Relaxed structures: Ag2CoAl

Hydrostatic pressure was applied to Ag2CoAl. The atoms and the lattice relaxed at each pressure.

Ag2CoAl (P4/mmm), relaxed in PBEsol:
{"group": "P4/mmm", "cell": {"a": 3.77, "c": 4.007}, "sites": [["Ag", "2e", 0, 0.5, 0.5], ["Al", "1a", 0, 0, 0], ["Co", "1c", 0.5, 0.5, 0]]}

Ag2CoAl (P4/mmm), at 2 GPa, relaxed in PBEsol:
{"group": "P4/mmm", "cell": {"a": 3.756, "c": 3.985}, "sites": [["Ag", "2e", 0, 0.5, 0.5], ["Al", "1a", 0, 0, 0], ["Co", "1c", 0.5, 0.5, 0]]}

Ag2CoAl (P4/mmm), at 4 GPa, relaxed in PBEsol:
{"group": "P4/mmm", "cell": {"a": 3.743, "c": 3.964}, "sites": [["Ag", "2e", 0, 0.5, 0.5], ["Al", "1a", 0, 0, 0], ["Co", "1c", 0.5, 0.5, 0]]}

Ag2CoAl (P4/mmm), at 6 GPa, relaxed in PBEsol:
{"group": "P4/mmm", "cell": {"a": 3.731, "c": 3.945}, "sites": [["Ag", "2e", 0, 0.5, 0.5], ["Al", "1a", 0, 0, 0], ["Co", "1c", 0.5, 0.5, 0]]}
